Orthorhombic Ti3FeO6 from first principles

Ti3FeO6 was modelled from La3FeO6 (Cmc21) by replacing La by Ti.

Structure relaxed by r2SCAN in the program VASP. Also run on that structure: G0W0@r2SCAN (VASP).

Computing times, on virtual CPUs of a shared Intel Xeon server
Method | k-points | One run
r2SCAN (VASP) | 3×3×4 | 3 min on 12 CPUs
LAK (VASP) | 3×3×4 | 14 min on 2 CPUs
HSE06 (VASP) | 2×2×2 | 12 min on 16 CPUs
G0W0@r2SCAN (VASP) | 2×2×2 | 31 min on 16 CPUs
One run is the wall time to compute the 20-atom cell from scratch, at fixed geometry with those k-points, plus any analysis of its bands, orbitals and charges, which differs between methods.

The G0W0@r2SCAN gap is rough, as its basis and k-mesh aren't fully converged. Bulk Ti3FeO6 was computed with parallel spins. At its relaxed geometry under PBEsol, one antiparallel start ends about 25 meV per magnetic atom higher, and no other order was tried.

The crystal is orthorhombic (Cmc21). Its primitive cell in extended XYZ format, in Å:
20
Lattice="3.9441 -4.8799 0 3.9441 4.8799 0 0 0 5.0497" pbc="T T T"
O 3.944 -2.173 3.449
O 3.944 2.173 0.924
O 3.944 -0.368 1.408
O 3.944 0.368 3.933
O 5.41 -2.697 1.54
O 2.478 2.697 4.065
O 2.478 -2.697 1.54
O 5.41 2.697 4.065
O 1.291 0.276 3.696
O 6.597 -0.276 1.171
O 6.597 0.276 3.696
O 1.291 -0.276 1.171
Fe 3.944 -2.177 0.316
Fe 3.944 2.177 2.841
Ti 3.944 -3.892 2.259
Ti 3.944 3.892 4.783
Ti 5.435 -1.044 2.71
Ti 2.453 1.044 0.185
Ti 2.453 -1.044 2.71
Ti 5.435 1.044 0.185

Property | r2SCAN | G0W0@r2SCAN
Band gap (eV) | 0.25 | 0.41
Formation energy (eV/atom) | −2.825 | n/a
Spin moment per atom (μB) | 0.20 | n/a
Volume per atom (Å³) | 9.72 | n/a

The r2SCAN gap is so narrow that the bands may be crossed or inverted. PBEsol in the program VASP disagrees on the band gap, giving 0.00 eV. PBEsol+DMFT in the program w2dynamics has no result, as it moved more charge than its fixed density allows.

At 0 K, the machine-learned potential PET-OMat-S finds no imaginary vibration in a supercell of 40 atoms.